Sr3TaNbO8 (R3m)

This crystal was derived from Sr3Ta2O8 (R-3m) by replacing 50% of the Ta by Nb in an ordered pattern.

How was it computed?
HSE06: hybrid DFT (VASP), gave the structure
G0W0@HSE06: many-body GW (VASP), at the HSE06 geometry

Computing times, on virtual CPUs of a shared Intel Xeon server
Method | k-points | One run
HSE06 (VASP) | 2×2×2 | not given
r2SCAN (VASP) | 5×5×5 | not given
MS2 (GPAW) | 5×5×5 | 22 min on 8 CPUs
mBEEF (VASP) | 5×5×5 | not given
DD-RSH-CAM (VASP) | 3×3×3 | not given
G0W0@HSE06 (VASP) | 3×3×3 | not given
evGW0@r2SCAN (VASP) | 3×3×3 | not given
G0W0+BSE (VASP) | 4×4×4 | not given
One run is the wall time to compute the 13-atom cell from scratch, at fixed geometry with those k-points, plus any analysis of its bands, orbitals and charges, which differs between methods. One run of DD-RSH-CAM (VASP) leaves out the run for its permittivity. Semilocal runs correct the energies, forces and stresses of HSE06 (VASP) for a coarse k-mesh, and a single run's time leaves them out. The time of a method with +BSE in its name includes its semilocal bands and screening, but not the run whose gap it borrows.

A machine-learned potential finds that this structure, once disturbed, distorts and gains at least 5 meV per atom. The G0W0@HSE06 gap is rough, as its basis and k-mesh aren't fully converged. Optical values are for the mean permittivity over polarisations, from direct transitions, broadened by 0.1 eV or more, and lack excitons, local fields and phonons. They have a k-mesh of their own, which can leave them a few per cent off. For G0W0@HSE06 they come from the transitions of r2SCAN, all moved by the difference between the direct gaps, which can jump by a few tenths of an eV where that gap changes its k-point or its bands. For HSE06 they come from its own bands, often on a coarser mesh. The onset of absorption is not the band gap. In tests on known crystals, it was typically 23% too low in PBEsol and 8% too low in r2SCAN, but 9% too high with the hybrid HSE06. The HSE06 k-mesh is coarse, which can put its gap about 0.1 eV off.

What does the calculation predict?
Band gap (eV): HSE06 gives 5.80, G0W0@HSE06 gives 6.38
Formation energy (eV/atom): HSE06 gives −3.047
Volume per atom (Å³): HSE06 gives 15.86
Onset of strong absorption (10 per μm), in eV: HSE06 gives 6.89, G0W0@HSE06 gives 7.16

In HSE06 the gap is nearly direct; the conduction edge is mainly O s and Sr s. The self-consistent evGW0@r2SCAN in the program VASP gives a band gap of 6.06 eV. All-electron PBEsol in the program FLEUR disagrees on the band gap, giving 4.12 eV. PBEsol in the program VASP disagrees on the band gap, giving 4.16 eV. Excitons were added by the Bethe-Salpeter equation (G0W0+BSE, in VASP), on PBEsol bands moved rigidly to the gap of G0W0@HSE06. In tests, such excitons' binding energies lay up to 35% above those of published calculations. The ions are held still. In a polar crystal their screening weakens the real binding, at times severalfold if it is well under 1 eV. The equation's k-mesh and limited bands can put its refractive index 5% off, or 10% near the absorption edge. Too narrow a borrowed gap puts the excitons too low by as much, and an index too high. In G0W0+BSE, the lowest direct exciton's binding energy is 0.80 eV, the lowest bright exciton's energy is 5.68 eV and the mean refractive index at 589 nm is 1.90. The binding energy counts from the smallest direct gap, and that exciton is dark or weak.

What is known of its stability?
At 0 K, the machine-learned potential SevenNet-0 finds it unstable, with imaginary vibration at the zone centre (down to 105i cm⁻¹).

Where are the atoms?
{"space_group": "R3m (No. 160, hexagonal axes)", "abc_angstrom": [5.976, 5.976, 19.997], "angles": [90, 90, 120], "sites": [["O", "3a", 0, 0, 0.3129], ["O", "3a", 0, 0, 0.6876], ["O", "9b", 0.1647, 0.3295, 0.1001], ["O", "9b", 0.5029, 0.0057, 0.2331], ["Sr", "3a", 0, 0, 0.0001], ["Sr", "3a", 0, 0, 0.1933], ["Sr", "3a", 0, 0, 0.8066], ["Nb", "3a", 0, 0, 0.4036], ["Ta", "3a", 0, 0, 0.5963]]}